Crystal record: KGeTaO5 (C2/c)

This crystal was derived from AgGeTaO5 (C2/c) by replacing Ag by K.

Method
The geometry is from r2SCAN (our DFT code, 500 eV cutoff) under symmetry constraints. Single-point runs followed with the hybrid HSE06 (our DFT code). Values from PBEsol (our DFT code) follow a separate relaxation.

Computing times, on virtual CPUs of a shared AMD EPYC server
Method | k-points | One run
r2SCAN (our DFT code) | 5×5×4 | 82 s on 1 CPU
PBEsol (our DFT code) | 5×5×4 | 43 s on 1 CPU
r2SCAN+D3(BJ)-ATM (our DFT code) | 5×5×4 | 40 s on 1 CPU
v2-sregTM (VASP) | 5×5×4 | not given
HSE06 (our DFT code) | 3×3×2 | 56 s on 1 CPU
DSH+SOC (our DFT code) | 3×3×2 | 3.1 min on 4 CPUs
HSE06+BSE (VASP) | 5×5×4 | not given
One run is the wall time to compute the 16-atom cell from scratch, at fixed geometry with those k-points, plus any analysis of its bands, orbitals and charges, which differs between methods. One run of DSH+SOC (our DFT code) leaves out the run for its permittivity. The time of a method with +BSE in its name includes its semilocal bands and screening, but not the run whose gap it borrows.

Structure
The crystal is monoclinic (C2/c). Its primitive cell in fractional coordinates:
a, b, c = 5.797, 5.797, 7.497 Å; α, β, γ = 105.15°, 105.15°, 105.16°
O 0.945 0.055 0.75
O 0.055 0.945 0.25
O 0.8849 0.2884 0.108
O 0.1151 0.7116 0.892
O 0.7116 0.1151 0.392
O 0.2884 0.8849 0.608
O 0.7749 0.6321 0.4021
O 0.2251 0.3679 0.5979
O 0.3679 0.2251 0.0979
O 0.6321 0.7749 0.9021
Ge 0.3121 0.6879 0.75
Ge 0.6879 0.3121 0.25
K 0.6704 0.3296 0.75
K 0.3296 0.6704 0.25
Ta 0 0 0.5
Ta 0 0 0

Properties
Property | Method and value
Band gap (eV) | r2SCAN gives 3.89, HSE06 gives 4.99, PBEsol gives 3.30
Formation energy (eV/atom) | r2SCAN gives −2.496, PBEsol gives −2.344
Volume per atom (Å³) | r2SCAN gives 13.72, PBEsol gives 13.73
Mean static permittivity | r2SCAN gives 24.7, PBEsol gives 24.4
Harmonic-mean electron mass (m_e) | r2SCAN gives 0.724, PBEsol gives 0.639
Harmonic-mean hole mass (m_e) | r2SCAN gives 2.47, PBEsol gives 2.44

In r2SCAN the gap is indirect; the valence edge is mainly O p. The hybrid DSH+SOC in our DFT code disagrees on the band gap, giving 6.51 eV. Excitons were added by the Bethe-Salpeter equation (HSE06+BSE, in VASP), on r2SCAN bands moved rigidly to the gap of HSE06. In tests, such excitons' binding energies lay 10 to 90% above those of published calculations. The ions are held still. In a polar crystal their screening weakens the real binding, at times severalfold if it is well under 1 eV. The equation's k-mesh and limited bands can put its refractive index 5% off, or 10% near the absorption edge. HSE06's gap is often 1 to 3 eV too narrow in a wide-gap crystal, and about 1 eV in a thin film, which puts the excitons too low by as much, and an index up to 15% too high. In HSE06+BSE, the lowest direct exciton's binding energy is 0.93 eV, the lowest bright exciton's energy is 4.42 eV and the mean refractive index at 589 nm is 2.02. The binding energy counts from the smallest direct gap, and that exciton is dark or weak.

Stability
At 0 K, r2SCAN finds no imaginary vibration at the zone centre, though PBEsol finds almost no stiffness against one strain.